Tetragonal Ba3SiSe5 from first principles

Ba3SiSe5 was derived from Ba3SiO5 (I4/mcm) by replacing O by Se.

r2SCAN: meta-GGA DFT (our DFT code), gave the structure
HSE06: hybrid DFT (our DFT code), at the r2SCAN geometry
PBEsol: plane-wave DFT (our DFT code), relaxed for itself
DD-RSH-CAM+SOC: dielectric-dependent hybrid DFT (our DFT code), at the r2SCAN geometry

Computing times, on virtual CPUs of a shared AMD EPYC server
Method | k-points | One run
r2SCAN (our DFT code) | 4×4×4 | 62 s on 2 CPUs
PBEsol (our DFT code) | 4×4×4 | 77 s on 1 CPU
mBEEF (VASP) | 4×4×4 | not given
r2SCAN+D3(BJ) (our DFT code) | 4×4×4 | 33 s on 2 CPUs
HSE06 (our DFT code) | 2×2×2 | 53 s on 2 CPUs
DD-RSH-CAM+SOC (our DFT code) | 2×2×2 | 2.7 min on 8 CPUs
One run is the wall time to compute the 18-atom cell from scratch, at fixed geometry with those k-points, plus any analysis of its bands, orbitals and charges, which differs between methods. One run of DD-RSH-CAM+SOC (our DFT code) leaves out the run for its permittivity. Semilocal runs correct the energies, forces and stresses of HSE06 (our DFT code) for a coarse k-mesh, and a single run's time leaves them out.

DD-RSH-CAM is a range-separated dielectric-dependent hybrid on PBE, with full exact exchange at short range and a share 1/ε∞ at long range. Its range is here the published mean, and isn't fitted. By the cell's electronic permittivity in r2SCAN, 1/ε∞ is 18.4%. The HSE06 k-mesh is coarse, which can put its gap about 0.05 eV off.

{"space_group": "I4/mcm (No. 140)", "abc_angstrom": [8.8, 8.8, 14.192], "angles": [90, 90, 90], "sites": [["Se", "4c", 0, 0, 0], ["Se", "16l", 0.1432, 0.3568, 0.1527], ["Si", "4b", 0, 0.5, 0.25], ["Ba", "4a", 0, 0, 0.25], ["Ba", "8h", 0.3368, 0.1632, 0]]}

Si has 4 Se at 2.25 Å.

Property | Method and value
Band gap (eV) | r2SCAN gives 2.05, HSE06 gives 2.48, PBEsol gives 1.51, DD-RSH-CAM+SOC gives 2.88
Formation energy (eV/atom) | r2SCAN gives −1.831, PBEsol gives −1.588
Volume per atom (Å³) | r2SCAN gives 30.53, PBEsol gives 29.02
Mean static permittivity | r2SCAN gives 16.6, PBEsol gives 17.4
Bulk modulus (GPa) | PBEsol gives 38
Harmonic-mean electron mass (m_e) | r2SCAN gives 0.513, HSE06 gives 0.493, PBEsol gives 0.503
Harmonic-mean hole mass (m_e) | r2SCAN gives 0.57, HSE06 gives 0.53, PBEsol gives 0.50
Long-wavelength refractive index | r2SCAN gives 2.33, PBEsol gives 2.54
Shear modulus (GPa) | PBEsol gives 22
Debye temperature from elasticity (K) | PBEsol gives 220

In r2SCAN the gap is direct; the valence edge is mainly Se p.

At 0 K, r2SCAN finds no imaginary vibration at the zone centre.